Relaxed structures: Mg2Pd4In3

In Mg2Pd4In3, one Pd atom in 16 (14-fold site) was replaced by Ni or Au. All runs used one cell of 36 atoms, in which the atoms and the lattice relaxed.

Mg2Pd4In3 (P-3m1), relaxed in r2SCAN+rVV10:
{"group": "P-3m1", "cell": {"a": 4.55, "c": 8.636}, "sites": [["In", "1a", 0, 0, 0], ["In", "2d", "1/3", "2/3", 0.5805], ["Mg", "2d", "1/3", "2/3", 0.2093], ["Pd", "2c", 0, 0, 0.3259], ["Pd", "2d", "1/3", "2/3", 0.8946]]}

Mg2Pd4In3 (P-3m1), relaxed in HSE03:
{"group": "P-3m1", "cell": {"a": 4.582, "c": 8.72}, "sites": [["In", "1a", 0, 0, 0], ["In", "2d", "1/3", "2/3", 0.5817], ["Mg", "2d", "1/3", "2/3", 0.2077], ["Pd", "2c", 0, 0, 0.326], ["Pd", "2d", "1/3", "2/3", 0.8944]]}

Mg2Pd4In3 (P-3m1), relaxed in HSE06:
{"group": "P-3m1", "cell": {"a": 4.578, "c": 8.708}, "sites": [["In", "1a", 0, 0, 0], ["In", "2d", "1/3", "2/3", 0.5815], ["Mg", "2d", "1/3", "2/3", 0.2078], ["Pd", "2c", 0, 0, 0.3263], ["Pd", "2d", "1/3", "2/3", 0.8943]]}

Ni substituting for Pd (14-fold site) in Mg2Pd4In3 (P-3m1), 1 in 16, relaxed in r2SCAN:
{"group": "P3m1", "cell": {"a": 9.096, "c": 8.729}, "sites": [["In", "1a", 0, 0, 0.0186], ["In", "1b", "1/3", "2/3", 0.5929], ["In", "1c", "2/3", "1/3", 0.4355], ["In", "3d", 0.1749, 0.3498, 0.4115], ["In", "3d", 0.303, 0.1515, 0.586], ["In", "3d", 0.502, 0.0039, 0.9896], ["Mg", "1b", "1/3", "2/3", 0.2058], ["Mg", "1c", "2/3", "1/3", 0.7901], ["Mg", "3d", 0.1683, 0.3365, 0.7887], ["Mg", "3d", 0.3274, 0.1637, 0.2129], ["Ni", "1a", 0, 0, 0.7221], ["Pd", "1a", 0, 0, 0.3893], ["Pd", "1b", "1/3", "2/3", 0.8977], ["Pd", "1c", "2/3", "1/3", 0.1097], ["Pd", "3d", 0.1694, 0.3388, 0.1002], ["Pd", "3d", 0.3264, 0.1632, 0.8974], ["Pd", "3d", 0.5042, 0.0083, 0.3073], ["Pd", "3d", 0.5058, 0.0116, 0.6525]]}

Ni substituting for Pd (14-fold site) in Mg2Pd4In3 (P-3m1), 1 in 16, relaxed in PBEsol:
{"group": "P3m1", "cell": {"a": 9.048, "c": 8.675}, "sites": [["In", "1a", 0, 0, 0.0226], ["In", "1b", "1/3", "2/3", 0.5942], ["In", "1c", "2/3", "1/3", 0.4363], ["In", "3d", 0.1753, 0.3506, 0.4122], ["In", "3d", 0.3017, 0.1509, 0.5862], ["In", "3d", 0.5023, 0.0046, 0.9881], ["Mg", "1b", "1/3", "2/3", 0.2075], ["Mg", "1c", "2/3", "1/3", 0.7898], ["Mg", "3d", 0.1687, 0.3373, 0.7881], ["Mg", "3d", 0.3269, 0.1635, 0.2141], ["Ni", "1a", 0, 0, 0.7251], ["Pd", "1a", 0, 0, 0.3899], ["Pd", "1b", "1/3", "2/3", 0.8998], ["Pd", "1c", "2/3", "1/3", 0.1102], ["Pd", "3d", 0.1699, 0.3399, 0.0999], ["Pd", "3d", 0.325, 0.1625, 0.8983], ["Pd", "3d", 0.5042, 0.0083, 0.3063], ["Pd", "3d", 0.5061, 0.0122, 0.6483]]}

Ni substituting for Pd (14-fold site) in Mg2Pd4In3 (P-3m1), 1 in 16, relaxed in r2SCAN+rVV10:
{"group": "P3m1", "cell": {"a": 9.061, "c": 8.669}, "sites": [["In", "1a", 0, 0, 0.9812], ["In", "1b", "1/3", "2/3", 0.5633], ["In", "1c", "2/3", "1/3", 0.4082], ["In", "3d", 0.0038, 0.5019, 0.0102], ["In", "3d", 0.1518, 0.3036, 0.4155], ["In", "3d", 0.3495, 0.1748, 0.5874], ["Mg", "1b", "1/3", "2/3", 0.2095], ["Mg", "1c", "2/3", "1/3", 0.7933], ["Mg", "3d", 0.1638, 0.3276, 0.7868], ["Mg", "3d", 0.3363, 0.1681, 0.212], ["Ni", "1a", 0, 0, 0.2798], ["Pd", "1a", 0, 0, 0.6156], ["Pd", "1b", "1/3", "2/3", 0.8898], ["Pd", "1c", "2/3", "1/3", 0.1025], ["Pd", "3d", 0.0085, 0.5042, 0.6913], ["Pd", "3d", 0.0116, 0.5058, 0.3464], ["Pd", "3d", 0.1633, 0.3266, 0.1031], ["Pd", "3d", 0.3386, 0.1693, 0.8995]]}

Ni substituting for Pd (14-fold site) in Mg2Pd4In3 (P-3m1), 1 in 16, relaxed in HSE03:
{"group": "P3m1", "cell": {"a": 9.118, "c": 8.761}, "sites": [["In", "1a", 0, 0, 0.9878], ["In", "1b", "1/3", "2/3", 0.565], ["In", "1c", "2/3", "1/3", 0.4095], ["In", "3d", 0.0027, 0.5013, 0.0082], ["In", "3d", 0.1523, 0.3046, 0.415], ["In", "3d", 0.3488, 0.1744, 0.5887], ["Mg", "1b", "1/3", "2/3", 0.2088], ["Mg", "1c", "2/3", "1/3", 0.7963], ["Mg", "3d", 0.1637, 0.3275, 0.7886], ["Mg", "3d", 0.335, 0.1675, 0.2102], ["Ni", "1a", 0, 0, 0.283], ["Pd", "1a", 0, 0, 0.61], ["Pd", "1b", "1/3", "2/3", 0.8902], ["Pd", "1c", "2/3", "1/3", 0.1058], ["Pd", "3d", 0.0082, 0.5041, 0.6904], ["Pd", "3d", 0.0106, 0.5053, 0.3439], ["Pd", "3d", 0.1647, 0.3294, 0.1036], ["Pd", "3d", 0.3373, 0.1687, 0.8993]]}

Ni substituting for Pd (14-fold site) in Mg2Pd4In3 (P-3m1), 1 in 16, relaxed in HSE06:
{"group": "P3m1", "cell": {"a": 9.109, "c": 8.752}, "sites": [["In", "1a", 0, 0, 0.012], ["In", "1b", "1/3", "2/3", 0.5898], ["In", "1c", "2/3", "1/3", 0.4352], ["In", "3d", 0.1744, 0.3488, 0.4113], ["In", "3d", 0.3045, 0.1522, 0.5849], ["In", "3d", 0.5012, 0.0024, 0.9919], ["Mg", "1b", "1/3", "2/3", 0.2035], ["Mg", "1c", "2/3", "1/3", 0.7911], ["Mg", "3d", 0.1674, 0.3349, 0.7897], ["Mg", "3d", 0.3273, 0.1636, 0.2115], ["Ni", "1a", 0, 0, 0.7173], ["Pd", "1a", 0, 0, 0.391], ["Pd", "1b", "1/3", "2/3", 0.8933], ["Pd", "1c", "2/3", "1/3", 0.1096], ["Pd", "3d", 0.1686, 0.3372, 0.1007], ["Pd", "3d", 0.3297, 0.1649, 0.8965], ["Pd", "3d", 0.5042, 0.0084, 0.3098], ["Pd", "3d", 0.5053, 0.0105, 0.6561]]}

Au substituting for Pd (14-fold site) in Mg2Pd4In3 (P-3m1), 1 in 16, relaxed in r2SCAN:
{"group": "P3m1", "cell": {"a": 9.15, "c": 8.735}, "sites": [["Au", "1a", 0, 0, 0.7222], ["In", "1a", 0, 0, 0.0374], ["In", "1b", "1/3", "2/3", 0.5862], ["In", "1c", "2/3", "1/3", 0.4249], ["In", "3d", 0.1729, 0.3459, 0.4099], ["In", "3d", 0.3223, 0.1612, 0.5781], ["In", "3d", 0.5018, 0.0037, 0.9926], ["Mg", "1b", "1/3", "2/3", 0.2056], ["Mg", "1c", "2/3", "1/3", 0.7894], ["Mg", "3d", 0.1705, 0.341, 0.7889], ["Mg", "3d", 0.3307, 0.1654, 0.2106], ["Pd", "1a", 0, 0, 0.3843], ["Pd", "1b", "1/3", "2/3", 0.8948], ["Pd", "1c", "2/3", "1/3", 0.1079], ["Pd", "3d", 0.1701, 0.3403, 0.0984], ["Pd", "3d", 0.3298, 0.1649, 0.8959], ["Pd", "3d", 0.5026, 0.0053, 0.6629], ["Pd", "3d", 0.5032, 0.0063, 0.3118]]}

Au substituting for Pd (14-fold site) in Mg2Pd4In3 (P-3m1), 1 in 16, relaxed in PBEsol:
{"group": "P3m1", "cell": {"a": 9.102, "c": 8.676}, "sites": [["Au", "1a", 0, 0, 0.7234], ["In", "1a", 0, 0, 0.0394], ["In", "1b", "1/3", "2/3", 0.587], ["In", "1c", "2/3", "1/3", 0.4268], ["In", "3d", 0.1733, 0.3466, 0.4106], ["In", "3d", 0.3208, 0.1604, 0.578], ["In", "3d", 0.5021, 0.0042, 0.9915], ["Mg", "1b", "1/3", "2/3", 0.2069], ["Mg", "1c", "2/3", "1/3", 0.7896], ["Mg", "3d", 0.1709, 0.3418, 0.7881], ["Mg", "3d", 0.3302, 0.1651, 0.2114], ["Pd", "1a", 0, 0, 0.3859], ["Pd", "1b", "1/3", "2/3", 0.8964], ["Pd", "1c", "2/3", "1/3", 0.1088], ["Pd", "3d", 0.1706, 0.3412, 0.0983], ["Pd", "3d", 0.3283, 0.1642, 0.8964], ["Pd", "3d", 0.503, 0.006, 0.6593], ["Pd", "3d", 0.5033, 0.0066, 0.3116]]}

Au substituting for Pd (14-fold site) in Mg2Pd4In3 (P-3m1), 1 in 16, relaxed in r2SCAN+rVV10:
{"group": "P3m1", "cell": {"a": 9.112, "c": 8.68}, "sites": [["Au", "1a", 0, 0, 0.7209], ["In", "1a", 0, 0, 0.0372], ["In", "1b", "1/3", "2/3", 0.5854], ["In", "1c", "2/3", "1/3", 0.4262], ["In", "3d", 0.1729, 0.3459, 0.411], ["In", "3d", 0.3223, 0.1611, 0.5771], ["In", "3d", 0.5018, 0.0037, 0.9926], ["Mg", "1b", "1/3", "2/3", 0.2064], ["Mg", "1c", "2/3", "1/3", 0.7894], ["Mg", "3d", 0.1705, 0.341, 0.7884], ["Mg", "3d", 0.3306, 0.1653, 0.211], ["Pd", "1a", 0, 0, 0.3818], ["Pd", "1b", "1/3", "2/3", 0.8948], ["Pd", "1c", "2/3", "1/3", 0.1082], ["Pd", "3d", 0.1702, 0.3403, 0.0987], ["Pd", "3d", 0.3295, 0.1648, 0.8956], ["Pd", "3d", 0.5027, 0.0054, 0.6625], ["Pd", "3d", 0.5032, 0.0065, 0.3129]]}

Au substituting for Pd (14-fold site) in Mg2Pd4In3 (P-3m1), 1 in 16, relaxed in HSE03:
{"group": "P3m1", "cell": {"a": 9.177, "c": 8.759}, "sites": [["Au", "1a", 0, 0, 0.2858], ["In", "1a", 0, 0, 0.9689], ["In", "1b", "1/3", "2/3", 0.5771], ["In", "1c", "2/3", "1/3", 0.4141], ["In", "3d", 0.003, 0.5015, 0.0056], ["In", "3d", 0.1625, 0.325, 0.4226], ["In", "3d", 0.3448, 0.1724, 0.5886], ["Mg", "1b", "1/3", "2/3", 0.2096], ["Mg", "1c", "2/3", "1/3", 0.7954], ["Mg", "3d", 0.1656, 0.3312, 0.7912], ["Mg", "3d", 0.3404, 0.1702, 0.2089], ["Pd", "1a", 0, 0, 0.6225], ["Pd", "1b", "1/3", "2/3", 0.8928], ["Pd", "1c", "2/3", "1/3", 0.1059], ["Pd", "3d", 0.0042, 0.5021, 0.3353], ["Pd", "3d", 0.0055, 0.5028, 0.6853], ["Pd", "3d", 0.1651, 0.3302, 0.1056], ["Pd", "3d", 0.339, 0.1695, 0.8995]]}

Au substituting for Pd (14-fold site) in Mg2Pd4In3 (P-3m1), 1 in 16, relaxed in HSE06:
{"group": "P3m1", "cell": {"a": 9.168, "c": 8.748}, "sites": [["Au", "1a", 0, 0, 0.2851], ["In", "1a", 0, 0, 0.9687], ["In", "1b", "1/3", "2/3", 0.5765], ["In", "1c", "2/3", "1/3", 0.4147], ["In", "3d", 0.003, 0.5015, 0.0056], ["In", "3d", 0.1623, 0.3247, 0.4228], ["In", "3d", 0.3448, 0.1724, 0.5886], ["Mg", "1b", "1/3", "2/3", 0.2097], ["Mg", "1c", "2/3", "1/3", 0.7955], ["Mg", "3d", 0.1656, 0.3311, 0.791], ["Mg", "3d", 0.3404, 0.1702, 0.2091], ["Pd", "1a", 0, 0, 0.6212], ["Pd", "1b", "1/3", "2/3", 0.8927], ["Pd", "1c", "2/3", "1/3", 0.1066], ["Pd", "3d", 0.0042, 0.5021, 0.3357], ["Pd", "3d", 0.0057, 0.5029, 0.6851], ["Pd", "3d", 0.1652, 0.3304, 0.1055], ["Pd", "3d", 0.3391, 0.1695, 0.8996]]}
